Relaxed structures: BiInO3

In BiInO3, a fraction x of the In atoms was replaced by Y. Every composition used one cell of 20 atoms with 4 of these sites, and the atoms and the lattice relaxed.

Bi4YIn3O12 (P1), relaxed in PBEsol (VASP):
20
Lattice="6.0148 -0.0037 0.0137 -0.0035 5.6645 0.0169 0.0193 0.025 8.3649" pbc="T T T"
Bi 2.669 2.842 0.039
Bi 5.649 5.655 0.056
O 1.26 1.129 1.2
O 4.264 1.724 1.21
In 3.01 0.01 1.87
In 0.013 2.844 1.879
O 2.054 3.736 2.007
O 5.032 4.774 2.014
O 2.691 0.689 3.87
O 5.742 2.178 3.885
Bi 0.369 0.026 4.149
Bi 3.357 2.84 4.165
O 1.802 3.948 5.364
O 4.759 4.585 5.378
In 3.007 5.668 6.048
O 0.993 0.857 6.138
O 3.945 1.927 6.15
Y 6.019 2.837 6.085
O 0.317 3.537 8.148
O 3.339 5.034 8.099

Bi2YInO6 (Pc), relaxed in PBEsol (VASP):
{"group": "Pc", "cell": {"a": 5.696, "b": 6.057, "c": 10.096, "beta": 123.61}, "sites": [["Bi", "2a", 0.0056, 0.3061, 0.5005], ["Bi", "2a", 0.4992, 0.1928, 0.0011], ["In", "2a", 0.2195, 0.2524, 0.2207], ["O", "2a", 0.094, 0.3039, 0.9689], ["O", "2a", 0.3445, 0.2003, 0.462], ["O", "2a", 0.3841, 0.411, 0.7356], ["O", "2a", 0.5735, 0.0937, 0.2355], ["O", "2a", 0.8354, 0.452, 0.1403], ["O", "2a", 0.9493, 0.0401, 0.64], ["Y", "2a", 0.7241, 0.25, 0.7245]]}

Bi4Y3InO12 (P1), relaxed in PBEsol (VASP):
20
Lattice="6.0862 -0.0027 -0.0211 -0.0026 5.7249 0.019 -0.0295 0.0281 8.495" pbc="T T T"
O 1.242 1.118 1.138
O 4.281 1.793 1.134
Y 3.04 0.022 1.875
Y 0.005 2.879 1.904
O 2.117 3.733 1.971
O 5.139 4.887 1.968
O 2.676 0.706 3.979
O 5.753 2.16 3.969
Bi 0.327 0.047 4.304
Bi 3.355 2.838 4.312
O 4.777 4.623 5.445
O 1.787 3.978 5.463
In 3.01 5.718 6.139
O 3.967 1.934 6.249
Y 6.06 2.87 6.162
O 0.977 0.87 6.258
O 0.28 3.633 8.221
O 3.335 5.067 8.161
Bi 2.676 2.923 8.484
Bi 5.698 5.741 8.483

BiYO3 (Pna21), relaxed in PBEsol (VASP):
{"group": "Pna2_1", "cell": {"a": 6.124, "b": 5.757, "c": 8.55}, "sites": [["Bi", "4a", 0.0543, 0.0064, 0.5042], ["O", "4a", 0.0552, 0.6271, 0.9666], ["O", "4a", 0.1539, 0.1508, 0.7338], ["O", "4a", 0.2048, 0.1903, 0.1363], ["Y", "4a", 0.0014, 0.4987, 0.2237]]}
